Monoclinic Au2ZnAgPd4In4 from first principles

Au2ZnAgPd4In4 was derived from AuAgCu2In2 (P3m1; itself made from Cu2In by substitution) by replacing Cu by Pd, then replacing 50% of the Ag by Zn in an ordered pattern.

How was it computed?
The geometry is from r2SCAN (VASP, 450 eV cutoff) under symmetry constraints. Values from PBEsol (VASP) and BEEF-vdW (VASP) follow a separate relaxation.

Computing times, on virtual CPUs of a shared Intel Xeon server
Method | k-points | One run
r2SCAN (VASP) | 7×7×7 | 4.8 min on 16 CPUs
PBEsol (VASP) | 7×7×7 | 2.7 min on 6 CPUs
BEEF-vdW (VASP) | 7×7×7 | 2.5 min on 12 CPUs
One run is the wall time to compute the 12-atom cell from scratch, at fixed geometry with those k-points, plus any analysis of its bands, orbitals and charges, which differs between methods.

A machine-learned potential finds that this structure, once disturbed, distorts and gains at least 13 meV per atom. BEEF-vdW is a GGA with nonlocal correlation for dispersion forces, fitted with surface chemistry in mind. The density of states is a broadened average over interpolated bands, and can be 20% or more from the value at the Fermi level itself. The k-mesh alone changes the proportions of a cell here by 1.6%, so axial ratios and single lattice constants are uncertain by about that much.

What does the calculation predict?
Property | r2SCAN | PBEsol | BEEF-vdW
Formation energy (eV/atom) | −0.344 | −0.329 | −0.292
Volume per atom (Å³) | 17.37 | 16.92 | 18.42
Density of states within 0.4 eV of E_F (states/eV per atom) | 0.30 | 0.31 | 0.33

It has no band gap in r2SCAN. The machine-learned potential PET-MAD-S 1.6 has no result, as it relaxes the crystal to another structure.

Where are the atoms?
The crystal is monoclinic (Cm). Its primitive cell in POSCAR format:
Au2ZnAgPd4In4
1.0
-2.2573 3.9098 0
-4.5315 -0.0097 5.7745
4.6125 0.0565 5.8391
Pd Zn Ag In Au
4 1 1 4 2
Direct
0.9953 0.9957 0.9864
0.9984 0.4942 0.4909
0.6642 0.6895 0.018
0.6702 0.167 0.5073
0.3372 0.3355 0.0098
0.3321 0.8377 0.502
0.3363 0.5758 0.2485
0.3302 0.0809 0.7414
0.6675 0.4216 0.7566
0.6631 0.9282 0.2545
0.9841 0.2548 0.223
0.0213 0.7191 0.7617